Relaxed structures: Hf2Al2Si2C5

In Hf2Al2Si2C5, one Al atom in 8 (3-fold site) was replaced by Cd or Pb. All runs used one cell of 44 atoms, in which the atoms and the lattice relaxed.

Hf2Al2Si2C5 (R3m), relaxed in r2SCAN:
{"group": "R3m", "cell": {"a": 3.26, "c": 40.46}, "sites": [["Al", "3a", 0, 0, 0.8017], ["Al", "3a", 0, 0, 0.9136], ["C", "3a", 0, 0, 0.0011], ["C", "3a", 0, 0, 0.1365], ["C", "3a", 0, 0, 0.2653], ["C", "3a", 0, 0, 0.7451], ["C", "3a", 0, 0, 0.8622], ["Hf", "3a", 0, 0, 0.3655], ["Hf", "3a", 0, 0, 0.6362], ["Si", "3a", 0, 0, 0.0877], ["Si", "3a", 0, 0, 0.1851]]}

Hf2Al2Si2C5 (R3m), relaxed in PBEsol:
{"group": "R3m", "cell": {"a": 3.258, "c": 40.166}, "sites": [["Al", "3a", 0, 0, 0.802], ["Al", "3a", 0, 0, 0.9138], ["C", "3a", 0, 0, 0.0013], ["C", "3a", 0, 0, 0.1362], ["C", "3a", 0, 0, 0.2656], ["C", "3a", 0, 0, 0.744], ["C", "3a", 0, 0, 0.8622], ["Hf", "3a", 0, 0, 0.3656], ["Hf", "3a", 0, 0, 0.6363], ["Si", "3a", 0, 0, 0.0875], ["Si", "3a", 0, 0, 0.1856]]}

Hf2Al2Si2C5 (R3m), relaxed in HSE06:
{"group": "R3m", "cell": {"a": 3.257, "c": 40.376}, "sites": [["Al", "3a", 0, 0, 0.0864], ["Al", "3a", 0, 0, 0.1981], ["C", "3a", 0, 0, 0.138], ["C", "3a", 0, 0, 0.2551], ["C", "3a", 0, 0, 0.7349], ["C", "3a", 0, 0, 0.8636], ["C", "3a", 0, 0, 0.9989], ["Hf", "3a", 0, 0, 0.3638], ["Hf", "3a", 0, 0, 0.6344], ["Si", "3a", 0, 0, 0.8147], ["Si", "3a", 0, 0, 0.9121]]}

Hf2Al2Si2C5 (R3m), relaxed in HISS:
{"group": "R3m", "cell": {"a": 3.243, "c": 40.19}, "sites": [["Al", "3a", 0, 0, 0.0865], ["Al", "3a", 0, 0, 0.198], ["C", "3a", 0, 0, 0.1382], ["C", "3a", 0, 0, 0.2549], ["C", "3a", 0, 0, 0.7351], ["C", "3a", 0, 0, 0.8636], ["C", "3a", 0, 0, 0.9989], ["Hf", "3a", 0, 0, 0.3637], ["Hf", "3a", 0, 0, 0.6342], ["Si", "3a", 0, 0, 0.8149], ["Si", "3a", 0, 0, 0.9119]]}

Cd substituting for Al (3-fold site) in Hf2Al2Si2C5 (R3m), 1 in 8, relaxed in r2SCAN:
{"group": "R3m", "cell": {"a": 6.568, "c": 40.614}, "sites": [["Al", "3a", 0, 0, 0.9144], ["Al", "9b", 0.0031, 0.5016, 0.8032], ["Al", "9b", 0.1669, 0.3339, 0.2472], ["C", "3a", 0, 0, 0.001], ["C", "3a", 0, 0, 0.1361], ["C", "3a", 0, 0, 0.2651], ["C", "3a", 0, 0, 0.7404], ["C", "3a", 0, 0, 0.8646], ["C", "9b", 0.0005, 0.5003, 0.0011], ["C", "9b", 0.0006, 0.5003, 0.8623], ["C", "9b", 0.0012, 0.5006, 0.2656], ["C", "9b", 0.0013, 0.5006, 0.7433], ["C", "9b", 0.0264, 0.5132, 0.1358], ["Cd", "3a", 0, 0, 0.8037], ["Hf", "3a", 0, 0, 0.3648], ["Hf", "3a", 0, 0, 0.6364], ["Hf", "9b", 0.0001, 0.5, 0.6362], ["Hf", "9b", 0.0004, 0.5002, 0.3648], ["Si", "3a", 0, 0, 0.0876], ["Si", "3a", 0, 0, 0.1861], ["Si", "9b", 0.0013, 0.5007, 0.1852], ["Si", "9b", 0.0022, 0.5011, 0.0886]]}

Cd substituting for Al (3-fold site) in Hf2Al2Si2C5 (R3m), 1 in 8, relaxed in PBEsol:
{"group": "R3m", "cell": {"a": 6.558, "c": 40.343}, "sites": [["Al", "3a", 0, 0, 0.9147], ["Al", "9b", 0.0033, 0.5017, 0.8033], ["Al", "9b", 0.167, 0.334, 0.2474], ["C", "3a", 0, 0, 0.0012], ["C", "3a", 0, 0, 0.1359], ["C", "3a", 0, 0, 0.2656], ["C", "3a", 0, 0, 0.7395], ["C", "3a", 0, 0, 0.8647], ["C", "9b", 0.0005, 0.5002, 0.0013], ["C", "9b", 0.0006, 0.5003, 0.8623], ["C", "9b", 0.0013, 0.5006, 0.2661], ["C", "9b", 0.0015, 0.5008, 0.7423], ["C", "9b", 0.0253, 0.5127, 0.1356], ["Cd", "3a", 0, 0, 0.8035], ["Hf", "3a", 0, 0, 0.3652], ["Hf", "3a", 0, 0, 0.6364], ["Hf", "9b", 0.0007, 0.5004, 0.3651], ["Hf", "9b", 0.1668, 0.3335, 0.9696], ["Si", "3a", 0, 0, 0.0873], ["Si", "3a", 0, 0, 0.1865], ["Si", "9b", 0.0006, 0.5003, 0.1855], ["Si", "9b", 0.0019, 0.501, 0.0881]]}

Cd substituting for Al (3-fold site) in Hf2Al2Si2C5 (R3m), 1 in 8, relaxed in HSE06:
{"group": "R3m", "cell": {"a": 6.559, "c": 40.545}, "sites": [["Al", "3a", 0, 0, 0.0857], ["Al", "9b", 0.0007, 0.5004, 0.0861], ["Al", "9b", 0.1682, 0.3364, 0.5297], ["C", "3a", 0, 0, 0.1356], ["C", "3a", 0, 0, 0.2596], ["C", "3a", 0, 0, 0.7351], ["C", "3a", 0, 0, 0.8639], ["C", "3a", 0, 0, 0.9991], ["C", "9b", 0.167, 0.3339, 0.3323], ["C", "9b", 0.167, 0.334, 0.4712], ["C", "9b", 0.1672, 0.3345, 0.0679], ["C", "9b", 0.1673, 0.3346, 0.5902], ["C", "9b", 0.1797, 0.3594, 0.1975], ["Cd", "3a", 0, 0, 0.1963], ["Hf", "3a", 0, 0, 0.3636], ["Hf", "3a", 0, 0, 0.6352], ["Hf", "9b", 0.1667, 0.3335, 0.6972], ["Hf", "9b", 0.1668, 0.3336, 0.9685], ["Si", "3a", 0, 0, 0.8137], ["Si", "3a", 0, 0, 0.9122], ["Si", "9b", 0.1671, 0.3342, 0.1481], ["Si", "9b", 0.1679, 0.3357, 0.2446]]}

Cd substituting for Al (3-fold site) in Hf2Al2Si2C5 (R3m), 1 in 8, relaxed in HISS:
{"group": "R3m", "cell": {"a": 6.531, "c": 40.377}, "sites": [["Al", "3a", 0, 0, 0.9142], ["Al", "9b", 0.0027, 0.5014, 0.8039], ["Al", "9b", 0.167, 0.334, 0.2472], ["C", "3a", 0, 0, 0.0009], ["C", "3a", 0, 0, 0.1361], ["C", "3a", 0, 0, 0.2647], ["C", "3a", 0, 0, 0.7407], ["C", "3a", 0, 0, 0.8642], ["C", "9b", 0.0005, 0.5002, 0.001], ["C", "9b", 0.0007, 0.5004, 0.8618], ["C", "9b", 0.0011, 0.5006, 0.2652], ["C", "9b", 0.0012, 0.5006, 0.7433], ["C", "9b", 0.0259, 0.513, 0.1358], ["Cd", "3a", 0, 0, 0.8037], ["Hf", "3a", 0, 0, 0.3648], ["Hf", "3a", 0, 0, 0.6364], ["Hf", "9b", 0.0002, 0.5001, 0.6362], ["Hf", "9b", 0.0002, 0.5001, 0.3649], ["Si", "3a", 0, 0, 0.0879], ["Si", "3a", 0, 0, 0.1862], ["Si", "9b", 0.0008, 0.5004, 0.1852], ["Si", "9b", 0.0028, 0.5014, 0.0888]]}

Pb substituting for Al (3-fold site) in Hf2Al2Si2C5 (R3m), 1 in 8, relaxed in r2SCAN:
{"group": "R3m", "cell": {"a": 6.46, "c": 44.559}, "sites": [["Al", "3a", 0, 0, 0.0866], ["Al", "9b", 0.0129, 0.5064, 0.198], ["Al", "9b", 0.1684, 0.3367, 0.4198], ["C", "3a", 0, 0, 0.0004], ["C", "3a", 0, 0, 0.1309], ["C", "3a", 0, 0, 0.2601], ["C", "3a", 0, 0, 0.7326], ["C", "3a", 0, 0, 0.8587], ["C", "9b", 0.0011, 0.5005, 0.7332], ["C", "9b", 0.0012, 0.5006, 0.005], ["C", "9b", 0.1683, 0.3367, 0.4644], ["C", "9b", 0.1699, 0.3399, 0.581], ["C", "9b", 0.1761, 0.3521, 0.1848], ["Hf", "3a", 0, 0, 0.3687], ["Hf", "3a", 0, 0, 0.6451], ["Hf", "9b", 0.1676, 0.3351, 0.7014], ["Hf", "9b", 0.1737, 0.3473, 0.9752], ["Pb", "3a", 0, 0, 0.2018], ["Si", "3a", 0, 0, 0.8116], ["Si", "3a", 0, 0, 0.9038], ["Si", "9b", 0.0002, 0.5001, 0.81], ["Si", "9b", 0.1762, 0.3524, 0.2602]]}

Pb substituting for Al (3-fold site) in Hf2Al2Si2C5 (R3m), 1 in 8, relaxed in PBEsol:
{"group": "R3m", "cell": {"a": 6.443, "c": 44.284}, "sites": [["Al", "3a", 0, 0, 0.9138], ["Al", "9b", 0.0032, 0.5016, 0.9138], ["Al", "9b", 0.1731, 0.3463, 0.1351], ["C", "3a", 0, 0, 0.1417], ["C", "3a", 0, 0, 0.2679], ["C", "3a", 0, 0, 0.7382], ["C", "3a", 0, 0, 0.8692], ["C", "3a", 0, 0, 0.9995], ["C", "9b", 0.0033, 0.5016, 0.8688], ["C", "9b", 0.0088, 0.5044, 0.7519], ["C", "9b", 0.0158, 0.5079, 0.1484], ["C", "9b", 0.1672, 0.3344, 0.6006], ["C", "9b", 0.1681, 0.3361, 0.3287], ["Hf", "3a", 0, 0, 0.3548], ["Hf", "3a", 0, 0, 0.6318], ["Hf", "9b", 0.0022, 0.5011, 0.6322], ["Hf", "9b", 0.0118, 0.5059, 0.3585], ["Pb", "3a", 0, 0, 0.7964], ["Si", "3a", 0, 0, 0.0962], ["Si", "3a", 0, 0, 0.1881], ["Si", "9b", 0.0237, 0.5118, 0.0725], ["Si", "9b", 0.1672, 0.3344, 0.5235]]}

Pb substituting for Al (3-fold site) in Hf2Al2Si2C5 (R3m), 1 in 8, relaxed in HSE06:
{"group": "R3m", "cell": {"a": 6.459, "c": 44.318}, "sites": [["Al", "3a", 0, 0, 0.9131], ["Al", "9b", 0.0034, 0.5017, 0.9133], ["Al", "9b", 0.1731, 0.3461, 0.1358], ["C", "3a", 0, 0, 0.0003], ["C", "3a", 0, 0, 0.1415], ["C", "3a", 0, 0, 0.2675], ["C", "3a", 0, 0, 0.7397], ["C", "3a", 0, 0, 0.8688], ["C", "9b", 0.0032, 0.5016, 0.8685], ["C", "9b", 0.0098, 0.5049, 0.7517], ["C", "9b", 0.0167, 0.5083, 0.148], ["C", "9b", 0.1673, 0.3345, 0.3285], ["C", "9b", 0.1673, 0.3345, 0.6002], ["Hf", "3a", 0, 0, 0.3548], ["Hf", "3a", 0, 0, 0.6314], ["Hf", "9b", 0.002, 0.501, 0.6319], ["Hf", "9b", 0.0143, 0.5072, 0.3589], ["Pb", "3a", 0, 0, 0.7981], ["Si", "3a", 0, 0, 0.0968], ["Si", "3a", 0, 0, 0.188], ["Si", "9b", 0.0207, 0.5103, 0.0734], ["Si", "9b", 0.1669, 0.3339, 0.523]]}

Pb substituting for Al (3-fold site) in Hf2Al2Si2C5 (R3m), 1 in 8, relaxed in HISS:
{"group": "R3m", "cell": {"a": 6.436, "c": 44.153}, "sites": [["Al", "3a", 0, 0, 0.087], ["Al", "9b", 0.0129, 0.5064, 0.1974], ["Al", "9b", 0.1684, 0.3367, 0.4201], ["C", "3a", 0, 0, 0.1313], ["C", "3a", 0, 0, 0.2595], ["C", "3a", 0, 0, 0.7326], ["C", "3a", 0, 0, 0.8587], ["C", "3a", 0, 0, 0.9995], ["C", "9b", 0.0006, 0.5003, 0.005], ["C", "9b", 0.0012, 0.5006, 0.7332], ["C", "9b", 0.1683, 0.3366, 0.4649], ["C", "9b", 0.1714, 0.3429, 0.5818], ["C", "9b", 0.1749, 0.3498, 0.1854], ["Hf", "3a", 0, 0, 0.3686], ["Hf", "3a", 0, 0, 0.6452], ["Hf", "9b", 0.1676, 0.3352, 0.7014], ["Hf", "9b", 0.1742, 0.3485, 0.9744], ["Pb", "3a", 0, 0, 0.2015], ["Si", "3a", 0, 0, 0.812], ["Si", "3a", 0, 0, 0.9032], ["Si", "9b", 0.0003, 0.5001, 0.8105], ["Si", "9b", 0.1761, 0.3521, 0.2596]]}
